Tetragonal Mg4ScAg from first principles

The starting structure is a calculated one from the Alexandria database (agm005904452).

Our DFT code relaxed the cell in PBEsol, with our DFT code's soft PAW datasets, plane waves to 420 eV, Gaussian smearing of 0.1 eV. A copy was also relaxed with the machine-learned potential PET-MAD-S 1.6.

Computing times, on virtual CPUs of a shared AMD EPYC server
Method | k-points | One run
PBEsol (our DFT code) | 11×11×3 | 20 s on 1 CPU
r2SCAN+rVV10 (VASP) | 11×11×3 | not given
TM (VASP) | 11×11×3 | not given
HSE06 (our DFT code) | 9×9×3 | 34 s on 4 CPUs
PET-MAD-S 1.6 | n/a | under 1 s on 1 CPU
One run is the wall time to compute the 6-atom cell from scratch, at fixed geometry with those k-points, plus any analysis of its bands, orbitals and charges, which differs between methods.

The plasma energy is the unscreened one, from the bands' slopes on the Fermi surface, which was sampled on a fine grid of its own, and not on the k-mesh. It is not the plasmon's energy, which is shifted by transitions between bands. Among metals that have been measured, Drude fits to optical data mostly come within 10% of such values for simple and noble metals. They are up to about 40% lower for transition metals and their compounds, and lower still for strongly correlated ones. The mean over directions is a root mean square. The resistivity is only the part that phonons cause in a perfect, ordered crystal, by the Boltzmann equation with harmonic phonons and no thermal expansion. In tests, half of 74 compounds measured 1.1 to 2 times r2SCAN's value, or 1.2 to 2.1 times PBEsol's, in part from their defects. A quarter measured more, carbides often several times as much, and a few about a third less than was computed. The mean over directions is the inverse of the mean conductivity, and is near a polycrystal's value.

The crystal is tetragonal (P4/mmm). Its primitive cell in fractional coordinates:
a, b, c = 3.284, 3.284, 11.631 Å; α, β, γ = 90°, 90°, 90°
Mg 0 0 0.3615
Mg 0 0 0.6385
Mg 0.5 0.5 0.1828
Mg 0.5 0.5 0.8172
Sc 0 0 0
Ag 0.5 0.5 0.5

At 0 K, PBEsol finds no imaginary vibration in a supercell of 192 atoms.

Formation energy (eV/atom): PBEsol gives −0.100, PET-MAD-S 1.6 gives −0.098
Volume per atom (Å³): PBEsol gives 20.90, PET-MAD-S 1.6 gives 21.25
Resistivity from phonons at 300 K (mean over directions), in μΩ cm: PBEsol gives 16.0
Drude plasma energy (mean over directions), in eV: PBEsol gives 4.79

It has no band gap in PBEsol. It has none in HSE06 either. With denser meshes of phonons and over the Fermi surface, PBEsol gives a resistivity from phonons at 300 K (mean over directions) of 14.0 μΩ cm.